Relaxed structures: AuSbS2

Films of AuSbS2 were cut with (001), (010) or (100) faces. Each has the bulk's composition, and bare surfaces. Indices refer to the conventional cell of the ordered crystal (P-1). The in-plane lattice was held at the bulk's, and all atoms relaxed.

The (001) surface of AuSbS2 (P-1), 11.9 Å film, relaxed in r2SCAN:
16
Lattice="6.5588 -0.2287 0 -1.1259 5.6987 0 0 0 22.7045" pbc="T T F"
S 0.093 1.622 6.569
Sb 2.439 1.373 6.806
Au 4.424 5.167 7.123
S 2.634 3.771 7.537
S 2.543 0.778 9.297
Au -0.32 5.044 9.803
S 5.088 2.86 10.074
Sb 2.651 3.144 10.124
Sb 5.298 1.593 12.58
S 2.86 1.877 12.63
Au 0.584 5.621 12.902
S 5.405 3.959 13.407
S 5.314 0.966 15.167
Au 2.399 5.269 15.581
Sb 5.509 3.364 15.899
S 1.296 3.344 16.135

The (001) surface of AuSbS2 (P-1), 11.9 Å film, relaxed in PBEsol:
16
Lattice="6.4693 -0.058 0 -0.9721 5.4143 0 0 0 22.7045" pbc="T T F"
S 0.188 1.628 6.617
Sb 2.534 1.398 6.97
Au 4.528 5.159 7.319
S 2.669 3.843 7.663
S 2.481 0.885 9.463
Au -0.218 4.815 9.87
S 5.098 2.795 10.011
Sb 2.676 3.275 10.257
Sb 5.287 1.443 12.447
S 2.864 1.923 12.693
Au 0.739 5.375 12.834
S 5.482 3.834 13.242
S 5.294 0.875 15.041
Au 2.463 4.973 15.386
Sb 5.428 3.32 15.735
S 1.305 3.148 16.088

The (010) surface of AuSbS2 (P-1), 11.6 Å film, relaxed in r2SCAN:
16
Lattice="5.8077 0.1626 0 -0.5737 6.5905 0 0 0 23.4984" pbc="T T F"
Sb 2.248 5.6 6.817
S 4.634 0.505 6.899
S 2.912 3.597 7.842
Au -0.092 6.553 8.458
Au 4.771 3.806 9.177
S 2.115 0.298 10.046
S 0.384 3.509 10.986
Sb 2.514 4.684 11.339
Sb 1.019 1.131 12.159
S 3.148 2.307 12.512
S 1.418 5.517 13.452
Au 4.569 2.172 14.322
Au 3.051 5.853 15.04
S 0.621 2.218 15.657
S 4.707 5.473 16.599
Sb 1.285 0.215 16.681

The (010) surface of AuSbS2 (P-1), 11.6 Å film, relaxed in PBEsol:
16
Lattice="5.5009 0.144 0 -0.5603 6.4395 0 0 0 23.4984" pbc="T T F"
Sb 1.899 5.382 6.785
S 4.251 0.48 6.894
S 2.609 3.376 7.802
Au -0.182 6.376 8.459
Au 4.404 3.675 9.183
S 2.012 0.33 10.021
S 0.268 3.467 11.033
Sb 2.446 4.595 11.322
Sb 0.885 1.077 12.176
S 3.063 2.205 12.466
S 1.32 5.342 13.477
Au 4.429 2.141 14.315
Au 2.953 5.735 15.04
S 0.723 2.296 15.696
S 4.582 5.335 16.605
Sb 1.432 0.29 16.713

The (100) surface of AuSbS2 (P-1), 10.7 Å film, relaxed in r2SCAN:
16
Lattice="6.6139 0.0389 0 -2.9156 5.8738 0 0 0 23.1423" pbc="T T F"
S 3.094 1.511 6.417
S -0.196 2.834 6.387
Au -0.356 5.141 6.663
Sb 5.308 1.343 7.985
Sb 1.982 3.042 8.013
S 4.475 3.171 9.348
S 1.169 1.203 9.377
Au 0.759 1.638 11.58
Au 4.094 2.762 11.562
S 0.378 1.229 13.794
S 3.685 3.197 13.766
Sb 2.872 1.358 15.129
Sb -0.455 3.057 15.157
Au 2.294 5.133 16.48
S 1.759 2.889 16.726
S 5.05 1.566 16.756

The (100) surface of AuSbS2 (P-1), 10.7 Å film, relaxed in PBEsol:
16
Lattice="6.4622 -0.0037 0 -2.8861 5.79 0 0 0 23.1423" pbc="T T F"
S 2.986 1.482 6.43
S -0.233 2.771 6.4
Au -0.42 5.049 6.716
Sb 5.15 1.247 8.03
Sb 1.911 3.028 8.041
S 1.146 1.151 9.389
S 4.387 3.127 9.369
Au 0.722 1.586 11.577
Au 3.992 2.706 11.565
S 0.327 1.165 13.773
S 3.568 3.141 13.753
Sb 2.803 1.265 15.102
Sb -0.436 3.046 15.112
Au 2.248 5.033 16.426
S 4.947 1.522 16.742
S 1.728 2.81 16.712
